Trigonal Hf3TiC2Ge2 from first principles

This crystal was built from Nb3TiC2Ge2 (P3m1) by replacing Nb by Hf.

The geometry is from r2SCAN (our DFT code, 500 eV cutoff) under symmetry constraints. Values from the hybrid HSE06 (our DFT code) follow a separate relaxation.

Computing times, on virtual CPUs of a shared Intel Xeon server
Method | k-points | One run
r2SCAN (our DFT code) | 13×13×3 | 3.1 min on 1 CPU
r2SCAN+SOC (our DFT code) | 13×13×3 | 3.6 min on 2 CPUs
HSE06 (our DFT code) | 11×11×3 | 93 s on 8 CPUs
HSE03 (our DFT code) | 11×11×3 | 84 s on 8 CPUs
PBEsol+DMFT (w2dynamics) | 14×14×4 | not given
One run is the wall time to compute the 8-atom cell from scratch, at fixed geometry with those k-points, plus any analysis of its bands, orbitals and charges, which differs between methods. DMFT's k-points and times are for primitive cells, which can have fewer atoms, and one run covers its bands and all the iterations of its loop.

The formation energy's elemental references include diamond-cubic C. The resistivity is only the part that phonons cause in a perfect, ordered crystal, by the Boltzmann equation with harmonic phonons and no thermal expansion. In tests, half of 74 compounds measured 1.1 to 2 times r2SCAN's value, or 1.2 to 2.1 times PBEsol's, in part from their defects. A quarter measured more, carbides often several times as much, and a few about a third less than was computed. Spin-orbit coupling is left out, and can matter with Hf: in tests with Ta, W, Re, Ir and Pt, leaving it out put the resistivity 4 to 36% low. The mean over directions is the inverse of the mean conductivity, and is near a polycrystal's value. HSE06 tends to make a metal's bands too wide and its moments too large, so a GGA is often nearer to measurement.

Property | r2SCAN | HSE06
Formation energy (eV/atom) | −0.898 | −0.888
Volume per atom (Å³) | 15.22 | 15.18
Resistivity from phonons at 300 K (mean over directions), in μΩ cm | 28.3 | n/a

It has no band gap in r2SCAN, and the states at the Fermi level are mainly Hf d and Ti d. It has none in HSE06 or HSE03 either. VdW-DF2 in the program VASP disagrees on the volume per atom, giving 16.36 Å³. Dynamical mean-field theory (PBEsol+DMFT in w2dynamics; U = 3.7 eV and J = 0.57 eV on Ti d) describes the paramagnet at 600 K. Such results depend on U and J. The paramagnet is a Fermi liquid. It has a mass enhancement of 1.0 and no large unscreened d moment.

At 0 K, r2SCAN finds no imaginary vibration in a supercell of 400 atoms.

The crystal is trigonal (P3m1). Its primitive cell in fractional coordinates:
a, b, c = 3.248, 3.248, 13.33 Å; α, β, γ = 90°, 90°, 120°
C 0.6667 0.3333 0.4072
C 0.6667 0.3333 0.9179
Ti 0 0 0.0013
Ge 0 0 0.6624
Ge 0.3333 0.6667 0.1513
Hf 0 0 0.3123
Hf 0.3333 0.6667 0.5018
Hf 0.3333 0.6667 0.8231